CaMnBO4 (Ccc2)

The starting structure is that of CaAlBO4 (Ccc2), with Al replaced by Mn.

VASP relaxed the atoms and the lattice in PBE+U, with PBE PAW potentials (B, O, Ca_pv, Mn_pv), a 520 eV cutoff, Gaussian smearing of 0.05 eV, U = 3.9 eV on Mn d and 3×3×4 k-points along the computed cell's own vectors. r2SCAN was run once at that geometry, with no U, from the same starting spins. The spins are collinear and spin–orbit coupling is left out, so no moment has an orbital part. An atom's moment is the part within a sphere round it, so the atoms' moments needn't add up to the cell's. In a test, such moments on V to Ni lay typically 0.2 to 0.4 μB from measured ordered moments. In a test, a search of spin orders like the one below ended with antiparallel spins for three in four known antiferromagnets, and with parallel ones for seven in eight ferromagnets.

Computing times, on virtual CPUs of a shared server
Method | k-points | Work | Runs | Total CPU time
PBE+U (VASP) | 3×3×4 | 1 cell of 28 atoms, relaxed | 5 | 2.8 h
r2SCAN (VASP) | 3×3×4 | 1 cell of 28 atoms, fixed geometry | 1 | 68 min
A total includes any relaxation, mostly from another method's geometry, and further runs for band edges, spin states, other properties or references, whose cells and meshes can differ.

The PBE+U formation energy is against the pure elements, each relaxed by the same method but with no U on Mn. It includes the fitted corrections of Wang et al. (2021) that the Materials Project uses: −0.687 eV for each O and −1.668 eV for each Mn. In a test on known compounds, such values lay typically 0.05 eV per atom from measured enthalpies, and over 0.18 in one case of ten. It doesn't show whether the crystal is stable against other compounds.

Property | Method and value
Net spin moment of the 28-atom cell | PBE+U gives 16.00 μB, r2SCAN gives 15.99 μB
Formation energy | PBE+U gives −2.682 eV/atom
Volume | PBE+U gives 14.03 Å³ per atom

In PBE+U the state given has parallel spins, and a gap at the computed k-points. Its spins started with sizes of 5 μB on Mn. The crystal was first relaxed from a start with parallel spins, and two other patterns of signs were then tried at that geometry. The first state is the one given. The nearest other had antiparallel spins that cancel, and lay within 1 meV per atom of Mn of it, above or below. So small a difference leaves the true order open. The relaxation kept the symmetry of the atoms and their starting spins. Any distortions of under 0.02 Å were then averaged out.

The crystal is orthorhombic, Ccc2 (No. 37), with a = 8.234 Å, b = 16.161 Å, c = 5.905 Å. These and the sites are of the conventional cell, and the computed one has 28 atoms.

Element | Site | Position | Spin moment in PBE+U (μB) | Spin moment in r2SCAN (μB)
B | 8d | 0.2402, 0.6058, 0.4719 | 0.02 | 0.02
O | 8d | 0.1536, 0.6319, 0.2834 | 0.00 | 0.03
O | 8d | 0.0040, 0.2186, 0.4938 | −0.05 | 0.02
O | 8d | 0.3037, 0.1302, 0.1891 | −0.01 | 0.02
O | 8d | 0.1319, 0.0527, 0.9317 | −0.01 | 0.00
Ca | 8d | 0.1407, 0.0881, 0.5152 | 0.01 | 0.01
Mn | 8d | 0.0241, 0.2906, 0.2485 | 3.88 | 3.70